Relaxed structures: SrYCuSe3

Films of SrYCuSe3 were cut with (001) or (010) faces. Each has the bulk's composition, and bare surfaces. Indices refer to the conventional cell of the ordered crystal (P21/m). The in-plane lattice was held at the bulk's, and all atoms relaxed.

The (001) surface of SrYCuSe3 (P21/m), 8.7 Å film, relaxed in HSE06 (VASP):
12
Lattice="8.5374 0 0 0 4.0821 0 0 0 19.3185" pbc="T T F"
Se 7.236 1.021 6.417
Se 3.327 1.021 6.519
Y 5.26 3.062 6.885
Sr 1.053 3.062 7.33
Cu 6.933 1.021 8.873
Se 5.59 3.062 9.597
Se 0.765 1.021 9.722
Cu 7.959 3.062 10.445
Sr 5.301 1.021 11.988
Y 1.094 1.021 12.434
Se 3.028 3.062 12.8
Se 7.656 3.062 12.901

The (001) surface of SrYCuSe3 (P21/m), 8.7 Å film, relaxed in PBEsol (Quantum ESPRESSO):
12
Lattice="8.4206 0 0 0 4.0213 0 0 0 19.3185" pbc="T T F"
Se 7.164 1.005 6.464
Se 3.266 1.005 6.567
Y 5.196 3.016 6.918
Sr 1.029 3.016 7.358
Cu 6.841 1.005 8.889
Se 5.51 3.016 9.607
Se 0.758 1.005 9.711
Cu 7.847 3.016 10.43
Sr 5.238 1.005 11.961
Y 1.072 1.005 12.401
Se 3.002 3.016 12.752
Se 7.524 3.016 12.854

The (001) surface of SrYCuSe3 (P21/m), 8.7 Å film, relaxed in r2SCAN (VASP):
12
Lattice="8.5555 0 0 0 4.0766 0 0 0 19.3185" pbc="T T F"
Se 7.26 1.019 6.442
Se 3.331 1.019 6.528
Y 5.274 3.057 6.888
Sr 1.056 3.057 7.327
Cu 6.962 1.019 8.892
Se 5.613 3.057 9.6
Se 0.755 1.019 9.719
Cu 7.962 3.057 10.427
Sr 5.312 1.019 11.992
Y 1.094 1.019 12.431
Se 3.037 3.057 12.79
Se 7.663 3.057 12.877

The (010) surface of SrYCuSe3 (P21/m), 8.1 Å film, relaxed in HSE06 (VASP):
24
Lattice="9.0315 0.0121 0 -2.0497 8.2877 0 0 0 19.041" pbc="T T F"
Se 1.669 7.405 5.82
Se 7.571 0.858 6.345
Se 6.497 4.784 6.315
Sr 1.62 1.258 6.738
Cu 5.247 0.634 6.783
Y -0.06 5.632 6.877
Y 6.868 2.763 8.201
Sr 5.205 6.733 8.209
Se 0.655 3.611 8.521
Cu 1.741 7.683 8.55
Se 4.171 1.917 8.643
Se -0.732 7.402 8.813
Se 7.713 0.898 10.228
Se 2.811 6.382 10.398
Cu 5.241 0.616 10.491
Se 6.327 4.689 10.52
Sr 1.777 1.567 10.832
Y 0.114 5.537 10.84
Y 7.042 2.667 12.164
Sr 5.362 7.041 12.303
Cu 1.735 7.665 12.258
Se 0.485 3.516 12.726
Se -0.59 7.442 12.696
Se 5.313 0.894 13.221

The (010) surface of SrYCuSe3 (P21/m), 8.1 Å film, relaxed in PBEsol (Quantum ESPRESSO):
24
Lattice="8.906 0.0037 0 -2.0288 8.1725 0 0 0 19.041" pbc="T T F"
Se 1.735 7.304 5.913
Se 6.425 4.724 6.321
Se 7.462 0.846 6.357
Sr 1.613 1.24 6.768
Cu 5.191 0.657 6.93
Y -0.021 5.551 6.932
Y 6.782 2.736 8.223
Sr 5.094 6.628 8.19
Se 0.682 3.537 8.566
Cu 1.709 7.575 8.588
Se 4.094 1.927 8.676
Se -0.73 7.325 8.835
Se 7.607 0.852 10.206
Se 2.783 6.249 10.365
Cu 5.168 0.602 10.453
Se 6.195 4.639 10.475
Y 0.095 5.44 10.818
Sr 1.783 1.548 10.851
Y 6.898 2.625 12.109
Cu 1.687 7.519 12.111
Sr 5.265 6.937 12.273
Se 0.452 3.452 12.72
Se -0.585 7.33 12.684
Se 5.142 0.873 13.128

The (010) surface of SrYCuSe3 (P21/m), 8.1 Å film, relaxed in r2SCAN (VASP):
24
Lattice="9.0322 0.01 0 -2.0519 8.3059 0 0 0 19.041" pbc="T T F"
Se 1.735 7.419 5.847
Se 7.551 0.852 6.335
Se 6.527 4.805 6.301
Sr 1.631 1.262 6.728
Cu 5.256 0.624 6.873
Y -0.022 5.647 6.886
Y 6.875 2.774 8.191
Sr 5.196 6.739 8.199
Se 0.669 3.605 8.528
Cu 1.759 7.712 8.575
Se 4.171 1.933 8.65
Se -0.706 7.432 8.812
Se 7.687 0.884 10.229
Se 2.809 6.383 10.391
Cu 5.221 0.603 10.466
Se 6.312 4.711 10.513
Sr 1.784 1.576 10.842
Y 0.106 5.542 10.85
Y 7.003 2.669 12.155
Cu 1.724 7.692 12.168
Sr 5.349 7.054 12.313
Se 0.453 3.51 12.74
Se -0.57 7.464 12.706
Se 5.246 0.896 13.194
